Relaxed structures: CsScH2P2O8

A uniaxial stress strained CsScH2P2O8 along [100]. Positive strain is tensile. The atoms and the rest of the lattice relaxed, so that the only stress is the imposed one.

CsScH2P2O8 (P21/c), relaxed in r2SCAN:
{"group": "P2_1/c", "cell": {"a": 5.375, "b": 9.206, "c": 14.675, "beta": 94.22}, "sites": [["Cs", "4e", 0.2639, 0.504, 0.1103], ["H", "4e", 0.1674, 0.6977, 0.8288], ["H", "4e", 0.2609, 0.2058, 0.9552], ["O", "4e", 0.03, 0.6925, 0.7197], ["O", "4e", 0.0941, 0.5445, 0.3962], ["O", "4e", 0.22, 0.6914, 0.8948], ["O", "4e", 0.2408, 0.2089, 0.4162], ["O", "4e", 0.2561, 0.6756, 0.5402], ["O", "4e", 0.2621, 0.0969, 0.2669], ["O", "4e", 0.4366, 0.1488, 0.7908], ["O", "4e", 0.4496, 0.1153, 0.0798], ["P", "4e", 0.229, 0.2457, 0.3089], ["P", "4e", 0.2811, 0.6523, 0.4389], ["Sc", "4e", 0.2493, 0.5359, 0.6514]]}

CsScH2P2O8 (P21/c), relaxed in PBEsol:
{"group": "P2_1/c", "cell": {"a": 5.357, "b": 9.183, "c": 14.578, "beta": 95.2}, "sites": [["Cs", "4e", 0.264, 0.5058, 0.1102], ["H", "4e", 0.1602, 0.6986, 0.8245], ["H", "4e", 0.2757, 0.2053, 0.9591], ["O", "4e", 0.0379, 0.693, 0.7204], ["O", "4e", 0.0977, 0.5428, 0.3953], ["O", "4e", 0.2206, 0.6908, 0.8928], ["O", "4e", 0.2435, 0.21, 0.4173], ["O", "4e", 0.2541, 0.6779, 0.5414], ["O", "4e", 0.266, 0.1, 0.2657], ["O", "4e", 0.4311, 0.142, 0.7909], ["O", "4e", 0.4422, 0.1171, 0.0754], ["P", "4e", 0.2278, 0.2483, 0.3094], ["P", "4e", 0.2828, 0.6539, 0.4392], ["Sc", "4e", 0.2499, 0.5338, 0.6504]]}

CsScH2P2O8 (P21/c), relaxed in r2SCAN+D3(BJ):
{"group": "P2_1/c", "cell": {"a": 5.35, "b": 9.15, "c": 14.576, "beta": 94.35}, "sites": [["Cs", "4e", 0.2628, 0.5022, 0.1089], ["H", "4e", 0.1677, 0.6966, 0.8274], ["H", "4e", 0.2625, 0.2054, 0.9573], ["O", "4e", 0.032, 0.6948, 0.7194], ["O", "4e", 0.0975, 0.5444, 0.395], ["O", "4e", 0.2222, 0.6897, 0.8939], ["O", "4e", 0.2416, 0.2088, 0.4178], ["O", "4e", 0.2546, 0.677, 0.5403], ["O", "4e", 0.2638, 0.0948, 0.2682], ["O", "4e", 0.4356, 0.1487, 0.7907], ["O", "4e", 0.445, 0.117, 0.0786], ["P", "4e", 0.229, 0.2446, 0.3099], ["P", "4e", 0.283, 0.6536, 0.4386], ["Sc", "4e", 0.2488, 0.5362, 0.6515]]}

CsScH2P2O8 (P21/c), +1.5% uniaxial strain along [100], relaxed in r2SCAN:
{"group": "P2_1/c", "cell": {"a": 5.455, "b": 9.151, "c": 14.638, "beta": 94.26}, "sites": [["Cs", "4e", 0.2654, 0.5035, 0.1101], ["H", "4e", 0.1645, 0.6956, 0.8287], ["H", "4e", 0.2625, 0.2036, 0.9559], ["O", "4e", 0.0271, 0.6916, 0.7192], ["O", "4e", 0.0873, 0.5464, 0.3969], ["O", "4e", 0.2191, 0.6895, 0.8947], ["O", "4e", 0.24, 0.2101, 0.4173], ["O", "4e", 0.2584, 0.6762, 0.5403], ["O", "4e", 0.2608, 0.0964, 0.2677], ["O", "4e", 0.4347, 0.1485, 0.7914], ["O", "4e", 0.4592, 0.1134, 0.082], ["P", "4e", 0.2285, 0.2463, 0.3096], ["P", "4e", 0.2775, 0.6527, 0.4383], ["Sc", "4e", 0.2512, 0.5361, 0.6516]]}

CsScH2P2O8 (P21/c), +1.5% uniaxial strain along [100], relaxed in PBEsol:
{"group": "P2_1/c", "cell": {"a": 5.437, "b": 9.135, "c": 14.535, "beta": 95.27}, "sites": [["Cs", "4e", 0.2651, 0.5059, 0.1102], ["H", "4e", 0.1571, 0.6969, 0.8244], ["H", "4e", 0.28, 0.2035, 0.96], ["O", "4e", 0.0344, 0.6917, 0.7199], ["O", "4e", 0.092, 0.5442, 0.396], ["O", "4e", 0.2199, 0.6892, 0.8926], ["O", "4e", 0.2436, 0.2115, 0.4184], ["O", "4e", 0.2564, 0.6786, 0.5416], ["O", "4e", 0.265, 0.1002, 0.2663], ["O", "4e", 0.4298, 0.1411, 0.7915], ["O", "4e", 0.4506, 0.1156, 0.0771], ["P", "4e", 0.2279, 0.2495, 0.3101], ["P", "4e", 0.2798, 0.6542, 0.4388], ["Sc", "4e", 0.2512, 0.5336, 0.6506]]}

CsScH2P2O8 (P21/c), +1.5% uniaxial strain along [100], relaxed in r2SCAN+D3(BJ):
{"group": "P2_1/c", "cell": {"a": 5.43, "b": 9.095, "c": 14.539, "beta": 94.39}, "sites": [["Cs", "4e", 0.2644, 0.5019, 0.1088], ["H", "4e", 0.1645, 0.6945, 0.8275], ["H", "4e", 0.2648, 0.2029, 0.9579], ["O", "4e", 0.029, 0.6937, 0.719], ["O", "4e", 0.0905, 0.5462, 0.396], ["O", "4e", 0.221, 0.6878, 0.8939], ["O", "4e", 0.2406, 0.2104, 0.4189], ["O", "4e", 0.2575, 0.6778, 0.5405], ["O", "4e", 0.2622, 0.0944, 0.2691], ["O", "4e", 0.4337, 0.1483, 0.7912], ["O", "4e", 0.4547, 0.1152, 0.0809], ["P", "4e", 0.2285, 0.2454, 0.3105], ["P", "4e", 0.2794, 0.6539, 0.4382], ["Sc", "4e", 0.2507, 0.5364, 0.6518]]}

CsScH2P2O8 (P21/c), +3% uniaxial strain along [100], relaxed in r2SCAN:
{"group": "P2_1/c", "cell": {"a": 5.536, "b": 9.109, "c": 14.588, "beta": 94.25}, "sites": [["Cs", "4e", 0.2661, 0.5041, 0.1103], ["H", "4e", 0.1618, 0.6932, 0.8289], ["H", "4e", 0.2661, 0.2013, 0.9567], ["O", "4e", 0.0233, 0.6901, 0.7189], ["O", "4e", 0.0813, 0.5488, 0.3972], ["O", "4e", 0.2191, 0.6876, 0.8948], ["O", "4e", 0.2399, 0.212, 0.4184], ["O", "4e", 0.2595, 0.0964, 0.2685], ["O", "4e", 0.2601, 0.6762, 0.5404], ["O", "4e", 0.4338, 0.1483, 0.7916], ["O", "4e", 0.468, 0.1116, 0.0841], ["P", "4e", 0.2286, 0.2474, 0.3102], ["P", "4e", 0.2743, 0.653, 0.4377], ["Sc", "4e", 0.2526, 0.5359, 0.652]]}

CsScH2P2O8 (P21/c), +3% uniaxial strain along [100], relaxed in PBEsol:
{"group": "P2_1/c", "cell": {"a": 5.517, "b": 9.095, "c": 14.485, "beta": 95.32}, "sites": [["Cs", "4e", 0.266, 0.5062, 0.1101], ["H", "4e", 0.1541, 0.6952, 0.8243], ["H", "4e", 0.2849, 0.2016, 0.9608], ["O", "4e", 0.0306, 0.6903, 0.7196], ["O", "4e", 0.0867, 0.546, 0.3963], ["O", "4e", 0.2194, 0.6878, 0.8924], ["O", "4e", 0.244, 0.2132, 0.4196], ["O", "4e", 0.2582, 0.6789, 0.5418], ["O", "4e", 0.2642, 0.1005, 0.267], ["O", "4e", 0.4289, 0.1404, 0.7918], ["O", "4e", 0.4588, 0.114, 0.0789], ["P", "4e", 0.2282, 0.2492, 0.8107], ["P", "4e", 0.2769, 0.6544, 0.4382], ["Sc", "4e", 0.2524, 0.5334, 0.6509]]}

CsScH2P2O8 (P21/c), +3% uniaxial strain along [100], relaxed in r2SCAN+D3(BJ):
{"group": "P2_1/c", "cell": {"a": 5.511, "b": 9.052, "c": 14.49, "beta": 94.39}, "sites": [["Cs", "4e", 0.2652, 0.5022, 0.109], ["H", "4e", 0.1617, 0.692, 0.8277], ["H", "4e", 0.2679, 0.2004, 0.9587], ["O", "4e", 0.0253, 0.6921, 0.7187], ["O", "4e", 0.0844, 0.5485, 0.3964], ["O", "4e", 0.2208, 0.6859, 0.894], ["O", "4e", 0.2403, 0.2123, 0.42], ["O", "4e", 0.2595, 0.6779, 0.5407], ["O", "4e", 0.2609, 0.0944, 0.27], ["O", "4e", 0.4327, 0.148, 0.7916], ["O", "4e", 0.4636, 0.1134, 0.083], ["P", "4e", 0.2285, 0.2466, 0.3111], ["P", "4e", 0.2762, 0.6543, 0.4376], ["Sc", "4e", 0.2521, 0.5361, 0.6522]]}

CsScH2P2O8 (P21/c), +4.5% uniaxial strain along [100], relaxed in r2SCAN:
{"group": "P2_1/c", "cell": {"a": 5.617, "b": 9.074, "c": 14.537, "beta": 94.21}, "sites": [["Cs", "4e", 0.2668, 0.5048, 0.1104], ["H", "4e", 0.1593, 0.6908, 0.8292], ["H", "4e", 0.2679, 0.1988, 0.9573], ["O", "4e", 0.0194, 0.6886, 0.7186], ["O", "4e", 0.0755, 0.5511, 0.3974], ["O", "4e", 0.2188, 0.6859, 0.8949], ["O", "4e", 0.2399, 0.2138, 0.4194], ["O", "4e", 0.2583, 0.0962, 0.2693], ["O", "4e", 0.2615, 0.6757, 0.5404], ["O", "4e", 0.4332, 0.1485, 0.7917], ["O", "4e", 0.4769, 0.1097, 0.0864], ["P", "4e", 0.2289, 0.2484, 0.3106], ["P", "4e", 0.271, 0.6531, 0.437], ["Sc", "4e", 0.2542, 0.5357, 0.6523]]}

CsScH2P2O8 (P21/c), +4.5% uniaxial strain along [100], relaxed in PBEsol:
{"group": "P2_1/c", "cell": {"a": 5.598, "b": 9.062, "c": 14.433, "beta": 95.37}, "sites": [["Cs", "4e", 0.267, 0.5067, 0.1101], ["H", "4e", 0.1506, 0.6936, 0.8244], ["H", "4e", 0.2897, 0.1995, 0.9615], ["O", "4e", 0.0268, 0.6889, 0.7194], ["O", "4e", 0.0818, 0.5476, 0.3966], ["O", "4e", 0.2185, 0.6866, 0.8923], ["O", "4e", 0.2445, 0.2152, 0.4205], ["O", "4e", 0.2601, 0.6786, 0.5418], ["O", "4e", 0.2632, 0.1007, 0.2675], ["O", "4e", 0.4282, 0.14, 0.792], ["O", "4e", 0.4669, 0.1124, 0.0809], ["P", "4e", 0.2286, 0.248, 0.8111], ["P", "4e", 0.274, 0.6544, 0.4376], ["Sc", "4e", 0.2537, 0.5331, 0.6512]]}

CsScH2P2O8 (P21/c), +4.5% uniaxial strain along [100], relaxed in r2SCAN+D3(BJ):
{"group": "P2_1/c", "cell": {"a": 5.591, "b": 9.015, "c": 14.44, "beta": 94.37}, "sites": [["Cs", "4e", 0.2659, 0.5026, 0.1091], ["H", "4e", 0.1591, 0.6896, 0.828], ["H", "4e", 0.2708, 0.1979, 0.9594], ["O", "4e", 0.0213, 0.6904, 0.7184], ["O", "4e", 0.0788, 0.5509, 0.3966], ["O", "4e", 0.2207, 0.6841, 0.8941], ["O", "4e", 0.2404, 0.2144, 0.4211], ["O", "4e", 0.2598, 0.0945, 0.2707], ["O", "4e", 0.2609, 0.6776, 0.5408], ["O", "4e", 0.4321, 0.1477, 0.7917], ["O", "4e", 0.4721, 0.1116, 0.085], ["P", "4e", 0.2288, 0.2478, 0.3116], ["P", "4e", 0.2731, 0.6546, 0.437], ["Sc", "4e", 0.2535, 0.5358, 0.6525]]}

CsScH2P2O8 (P21/c), +4.5% uniaxial strain along [100], other dimensions held, relaxed in r2SCAN:
{"group": "P2_1/c", "cell": {"a": 5.616, "b": 9.2, "c": 14.685, "beta": 94.48}, "sites": [["Cs", "4e", 0.2662, 0.5098, 0.1119], ["H", "4e", 0.1598, 0.6942, 0.8309], ["H", "4e", 0.2634, 0.2, 0.954], ["O", "4e", 0.0202, 0.6858, 0.7193], ["O", "4e", 0.0739, 0.5498, 0.3986], ["O", "4e", 0.2164, 0.6902, 0.8963], ["O", "4e", 0.2403, 0.2139, 0.416], ["O", "4e", 0.2573, 0.1014, 0.2662], ["O", "4e", 0.262, 0.6725, 0.5404], ["O", "4e", 0.433, 0.147, 0.7911], ["O", "4e", 0.4792, 0.1075, 0.0862], ["P", "4e", 0.2282, 0.2493, 0.8085], ["P", "4e", 0.27, 0.6506, 0.4379], ["Sc", "4e", 0.2553, 0.5343, 0.652]]}

CsScH2P2O8 (P21/c), +4.5% uniaxial strain along [100], other dimensions held, relaxed in PBEsol:
{"group": "P2_1/c", "cell": {"a": 5.598, "b": 9.183, "c": 14.582, "beta": 95.44}, "sites": [["Cs", "4e", 0.2661, 0.5129, 0.1123], ["H", "4e", 0.1512, 0.6963, 0.8263], ["H", "4e", 0.2836, 0.1997, 0.9572], ["O", "4e", 0.027, 0.6863, 0.7205], ["O", "4e", 0.0794, 0.5463, 0.3978], ["O", "4e", 0.2156, 0.6908, 0.8939], ["O", "4e", 0.2441, 0.2154, 0.417], ["O", "4e", 0.2613, 0.6751, 0.5417], ["O", "4e", 0.2614, 0.1047, 0.2648], ["O", "4e", 0.4289, 0.1398, 0.791], ["O", "4e", 0.4702, 0.1098, 0.0819], ["P", "4e", 0.2279, 0.2463, 0.8087], ["P", "4e", 0.2726, 0.6516, 0.4381], ["Sc", "4e", 0.2549, 0.5322, 0.651]]}

CsScH2P2O8 (P21/c), +4.5% uniaxial strain along [100], other dimensions held, relaxed in r2SCAN+D3(BJ):
{"group": "P2_1/c", "cell": {"a": 5.591, "b": 9.146, "c": 14.585, "beta": 94.59}, "sites": [["Cs", "4e", 0.2659, 0.5068, 0.1103], ["H", "4e", 0.1598, 0.6932, 0.8295], ["H", "4e", 0.2672, 0.1994, 0.9562], ["O", "4e", 0.022, 0.688, 0.719], ["O", "4e", 0.0772, 0.5497, 0.3976], ["O", "4e", 0.2182, 0.6885, 0.8953], ["O", "4e", 0.241, 0.2141, 0.418], ["O", "4e", 0.2587, 0.0991, 0.2679], ["O", "4e", 0.2614, 0.6744, 0.5406], ["O", "4e", 0.432, 0.1468, 0.7912], ["O", "4e", 0.4744, 0.1095, 0.0851], ["P", "4e", 0.2282, 0.2496, 0.3097], ["P", "4e", 0.272, 0.6519, 0.4377], ["Sc", "4e", 0.2544, 0.5349, 0.6522]]}
